Orthorhombic YInS3 from first principles

YInS3 was derived from YInO3 (Pnma) by replacing O by S.

How was it computed?
The geometry is from r2SCAN (500 eV cutoff) under symmetry constraints. Single-point runs followed with the hybrid HSE06. Values from PBEsol follow a separate relaxation.

Computing times, on virtual CPUs of a shared AMD EPYC server
Method | k-points | One run
r2SCAN | 3×2×4 | 49 s on 1 CPU
PBEsol | 3×2×4 | 41 s on 1 CPU
r2SCAN+D3(BJ)-ATM | 3×2×4 | 48 s on 1 CPU
HSE06 | 2×1×2 | 45 s on 1 CPU
One run is the wall time to compute the 20-atom cell from scratch, at fixed geometry with those k-points, plus any analysis of its bands, orbitals and charges, which differs between methods.

The formation energy's elemental references include the S8 molecule.

Where are the atoms?
data_YInS3
_symmetry_space_group_name_H-M 'Pnma'
_symmetry_Int_Tables_number 62
_cell_length_a 7.061
_cell_length_b 9.672
_cell_length_c 6.479
_cell_angle_alpha 90
_cell_angle_beta 90
_cell_angle_gamma 90
loop_
_atom_site_label
_atom_site_fract_x
_atom_site_fract_y
_atom_site_fract_z
S1 0.0558 0.75 0.1549
S2 0.3202 0.0738 0.1786
Y1 0.1026 0.25 0.4567
In1 0 0 0

Y has 6 S at 2.73 to 2.92 Å; In has 6 S at 2.54 to 2.65 Å.

What is known of its stability?
At 0 K, r2SCAN finds it unstable, with imaginary vibration at the zone centre (down to 43i cm⁻¹).

What does the calculation predict?
Property | Method and value
Band gap (eV) | r2SCAN gives 2.13, HSE06 gives 2.62, PBEsol gives 1.68
Formation energy (eV/atom) | r2SCAN gives −1.564, PBEsol gives −1.335
Volume per atom (Å³) | r2SCAN gives 22.12, PBEsol gives 21.41
Mean static permittivity | r2SCAN gives 23.8, PBEsol gives 26.1
Bulk modulus (GPa) | PBEsol gives 71
Harmonic-mean electron mass (m_e) | r2SCAN gives 0.759
Long-wavelength refractive index | r2SCAN gives 2.69, PBEsol gives 2.93
Shear modulus (GPa) | PBEsol gives 16
Debye temperature from elasticity (K) | PBEsol gives 223

In r2SCAN the gap is direct; the valence edge is mainly S p; the conduction edge is mainly In s and S p.